Relaxed structures: Be2Ge2P3As

In Be2Ge2P3As, every As atom was replaced by Sb or Bi. Each began in the structure of Be2Ge2P3As, and the atoms and the lattice relaxed within its symmetry.

Be2Ge2P3As (C2), relaxed in r2SCAN (VASP):
{"group": "C2", "cell": {"a": 11.738, "b": 5.235, "c": 5.241, "beta": 116.48}, "sites": [["As", "2a", 0, 0.227, 0], ["Be", "4c", 0.1284, 0.0003, 0.8698], ["Ge", "4c", 0.1264, 0.5137, 0.3816], ["P", "2b", 0, 0.7841, 0.5], ["P", "4c", 0.2499, 0.2577, 0.7735]]}

Be2Ge2P3As (C2), relaxed in PBEsol (VASP):
{"group": "C2", "cell": {"a": 11.7, "b": 5.213, "c": 5.22, "beta": 116.44}, "sites": [["As", "2a", 0, 0.2234, 0], ["Be", "4c", 0.1286, 0.0001, 0.8697], ["Ge", "4c", 0.1265, 0.514, 0.3818], ["P", "2b", 0, 0.7874, 0.5], ["P", "4c", 0.2499, 0.2578, 0.7766]]}

Be2Ge2P3As (C2), relaxed in LDA (GPAW):
{"group": "C2", "cell": {"a": 11.627, "b": 5.179, "c": 5.186, "beta": 116.45}, "sites": [["As", "2a", 0, 0.2227, 0], ["Be", "4c", 0.1284, 0.0004, 0.8699], ["Ge", "4c", 0.1264, 0.5136, 0.3815], ["P", "2b", 0, 0.7886, 0.5], ["P", "4c", 0.2499, 0.2576, 0.7779]]}

Be2Ge2P3Sb (C2), relaxed in r2SCAN (VASP):
{"group": "C2", "cell": {"a": 11.97, "b": 5.357, "c": 5.362, "beta": 116.47}, "sites": [["Be", "4c", 0.1342, 0.9872, 0.8608], ["Ge", "4c", 0.1297, 0.5269, 0.3957], ["P", "2b", 0, 0.7875, 0.5], ["P", "4c", 0.2495, 0.2581, 0.7708], ["Sb", "2a", 0, 0.2225, 0]]}

Be2Ge2P3Sb (C2), relaxed in PBEsol (VASP):
{"group": "C2", "cell": {"a": 11.919, "b": 5.33, "c": 5.334, "beta": 116.44}, "sites": [["Be", "4c", 0.1347, 0.9867, 0.8609], ["Ge", "4c", 0.1297, 0.5274, 0.3961], ["P", "2b", 0, 0.7911, 0.5], ["P", "4c", 0.2494, 0.2579, 0.7737], ["Sb", "2a", 0, 0.2192, 0]]}

Be2Ge2P3Sb (C2), relaxed in LDA (GPAW):
{"group": "C2", "cell": {"a": 11.834, "b": 5.29, "c": 5.294, "beta": 116.45}, "sites": [["Be", "4c", 0.1342, 0.9874, 0.8614], ["Ge", "4c", 0.1295, 0.5265, 0.3951], ["P", "2b", 0, 0.7919, 0.5], ["P", "4c", 0.2494, 0.2577, 0.7751], ["Sb", "2a", 0, 0.2191, 0]]}

Be2Ge2P3Bi (C2), relaxed in r2SCAN (VASP):
{"group": "C2", "cell": {"a": 12.073, "b": 5.389, "c": 5.41, "beta": 116.53}, "sites": [["Be", "4c", 0.1379, 0.9834, 0.8555], ["Bi", "2a", 0, 0.2138, 0], ["Ge", "4c", 0.1299, 0.5313, 0.3973], ["P", "2b", 0, 0.7896, 0.5], ["P", "4c", 0.2498, 0.2608, 0.7696]]}

Be2Ge2P3Bi (C2), relaxed in PBEsol (VASP):
{"group": "C2", "cell": {"a": 12.022, "b": 5.36, "c": 5.382, "beta": 116.5}, "sites": [["Be", "4c", 0.1385, 0.9826, 0.8554], ["Bi", "2a", 0, 0.2104, 0], ["Ge", "4c", 0.1299, 0.5319, 0.3976], ["P", "2b", 0, 0.7933, 0.5], ["P", "4c", 0.2497, 0.2608, 0.7723]]}

Be2Ge2P3Bi (C2), relaxed in LDA (GPAW):
{"group": "C2", "cell": {"a": 11.94, "b": 5.324, "c": 5.343, "beta": 116.52}, "sites": [["Be", "4c", 0.138, 0.983, 0.856], ["Bi", "2a", 0, 0.2113, 0], ["Ge", "4c", 0.1299, 0.5314, 0.3975], ["P", "2b", 0, 0.794, 0.5], ["P", "4c", 0.2496, 0.2602, 0.7736]]}

Be2Ge2P3Sb (C2), held on the lattice of Be2Ge2P3As, relaxed in r2SCAN (VASP):
{"group": "C2", "cell": {"a": 11.739, "b": 5.235, "c": 5.242, "beta": 116.48}, "sites": [["Be", "4c", 0.1348, 0.9867, 0.8608], ["Ge", "4c", 0.1298, 0.5278, 0.3962], ["P", "2b", 0, 0.7907, 0.5], ["P", "4c", 0.2494, 0.258, 0.7737], ["Sb", "2a", 0, 0.2189, 0]]}

Be2Ge2P3Sb (C2), held on the lattice of Be2Ge2P3As, relaxed in PBEsol (VASP):
{"group": "C2", "cell": {"a": 11.7, "b": 5.213, "c": 5.22, "beta": 116.44}, "sites": [["Be", "4c", 0.1352, 0.9862, 0.861], ["Ge", "4c", 0.1298, 0.5283, 0.3967], ["P", "2b", 0, 0.7943, 0.5], ["P", "4c", 0.2494, 0.2577, 0.7763], ["Sb", "2a", 0, 0.2159, 0]]}

Be2Ge2P3Sb (C2), held on the lattice of Be2Ge2P3As, relaxed in LDA (GPAW):
{"group": "C2", "cell": {"a": 11.626, "b": 5.18, "c": 5.186, "beta": 116.45}, "sites": [["Be", "4c", 0.1346, 0.987, 0.8616], ["Ge", "4c", 0.1297, 0.5272, 0.3958], ["P", "2b", 0, 0.7951, 0.5], ["P", "4c", 0.2494, 0.2574, 0.7778], ["Sb", "2a", 0, 0.2161, 0]]}
